BaPd2Sb (R-3m)

BaPd2Sb was modelled from SrPd2Sb (R-3m) by replacing Sr by Ba.

How was it computed?
Our DFT code relaxed the cell in r2SCAN, with our DFT code's soft PAW datasets, plane waves to 500 eV, Gaussian smearing of 0.1 eV. A copy was also relaxed with the hybrid HSE06 (our DFT code).

Computing times, on virtual CPUs of a shared AMD EPYC server
Method | k-points | One run
r2SCAN (our DFT code) | 10×10×10 | 60 s on 1 CPU
revTPSS (VASP) | 10×10×10 | not given
HSE06 (our DFT code) | 8×8×8 | 40 s on 6 CPUs
One run is the wall time to compute the 4-atom cell from scratch, at fixed geometry with those k-points, plus any analysis of its bands, orbitals and charges, which differs between methods.

The plasma energy is the unscreened one, from the bands' slopes on the Fermi surface, which was sampled on a fine grid of its own, and not on the k-mesh. It is not the plasmon's energy, which is shifted by transitions between bands. Among metals that have been measured, Drude fits to optical data mostly come within 10% of such values for simple and noble metals. They are up to about 40% lower for transition metals and their compounds, and lower still for strongly correlated ones. The mean over directions is a root mean square, and can be far from the value in any one direction: here the values in the basal plane and along c differ by a factor of up to 6.8. In so anisotropic a metal, the value for the direction that conducts least is rough, and can be off twofold or more. The resistivity is only the part that phonons cause in a perfect, ordered crystal, by the Boltzmann equation with harmonic phonons and no thermal expansion. In tests, half of 74 compounds measured 1.1 to 2 times r2SCAN's value, or 1.2 to 2.1 times PBEsol's, in part from their defects. A quarter measured more, carbides often several times as much, and a few about a third less than was computed. The mean over directions is the inverse of the mean conductivity, and is near a polycrystal's value. HSE06 tends to make a metal's bands too wide and its moments too large, so a GGA is often nearer to measurement.

Where are the atoms?
The crystal is trigonal (R-3m). Its primitive cell in POSCAR format:
BaPd2Sb
1.0
-4.6522 0 0
2.3261 -4.029 0
2.3261 1.343 5.5039
Ba Pd Sb
1 2 1
Direct
0 0 0
0.3888 0.1944 0.5832
0.6112 0.8056 0.4168
0 0.5 0.5

What does the calculation predict?
Method | Formation energy (eV/atom) | Volume per atom (Å³) | Resistivity from phonons at 300 K (mean over directions), in μΩ cm | Drude plasma energy (mean over directions), in eV
r2SCAN | −0.827 | 25.79 | 31.9 | 4.55
HSE06 | −0.961 | 25.91 | n/a | n/a

It has no band gap in r2SCAN, and the states at the Fermi level are mainly Sb p and Pd d. It has none in HSE06 either.

What is known of its stability?
At 0 K, r2SCAN finds no imaginary vibration in a supercell of 256 atoms.